Trigonal Lu2SiSe from first principles

This crystal was derived from Sc2SiSe (R-3m) by replacing Sc by Lu.

The geometry is from r2SCAN (our DFT code, 500 eV cutoff) under symmetry constraints. Values from the hybrid HSE06 (our DFT code), PBEsol (our DFT code) and the hybrid HSEsol+SOC (our DFT code) follow a separate relaxation.

Computing times, on virtual CPUs of a shared AMD EPYC server
Method | k-points | One run
r2SCAN (our DFT code) | 11×11×11 | 66 s on 1 CPU
r2SCAN (GPAW) | 11×11×11 | not given
PBEsol (our DFT code) | 11×11×11 | 37 s on 1 CPU
SCAN (GPAW) | 11×11×11 | not given
HSEsol+SOC (our DFT code) | 9×9×9 | 2.7 min on 16 CPUs
HSE06 (our DFT code) | 9×9×9 | 42 s on 8 CPUs
One run is the wall time to compute the 4-atom cell from scratch, at fixed geometry with those k-points, plus any analysis of its bands, orbitals and charges, which differs between methods.

The Fermi velocity is from interpolated bands, which at times puts it 10 to 20% too low. HSE06 tends to make a metal's bands too wide and its moments too large, so a GGA is often nearer to measurement. HSEsol+SOC tends to make a metal's bands too wide and its moments too large, so a GGA is often nearer to measurement. HSEsol is HSE06's screened hybrid on PBEsol in place of PBE. The density of states is a broadened average over interpolated bands, and can be 20% or more from the value at the Fermi level itself.

{"space_group": "R-3m (No. 166, hexagonal axes)", "abc_angstrom": [4.005, 4.005, 19.899], "angles": [90, 90, 120], "sites": [["Si", "3a", 0, 0, 0], ["Lu", "6c", 0, 0, 0.2558], ["Se", "3b", 0, 0, 0.5]]}

Property | r2SCAN | HSE06 | PBEsol | HSEsol+SOC
Formation energy (eV/atom) | −1.394 | −1.369 | −1.236 | n/a
Volume per atom (Å³) | 23.04 | 23.39 | 22.05 | 22.55
Bulk modulus (GPa) | n/a | 69 | 74 | n/a
Density of states at E_F (states/eV per atom) | 0.16 | 0.12 | 0.25 | 0.14
Shear modulus (GPa) | n/a | 49 | 45 | n/a
Debye temperature from elasticity (K) | n/a | 283 | 270 | n/a
Highest phonon at Γ (cm⁻¹) | n/a | 315 | 321 | n/a
Mean Fermi velocity (10⁵ m/s) | 5.8 | n/a | 5.2 | n/a

It has no band gap in r2SCAN, and the states at the Fermi level are mainly Lu d and Si p. It has none in HSEsol+SOC or HSE06 either. TM in the program VASP has no result, as its relaxation didn't settle in 14 steps.

At 0 K, PBEsol finds no imaginary vibration at the zone centre.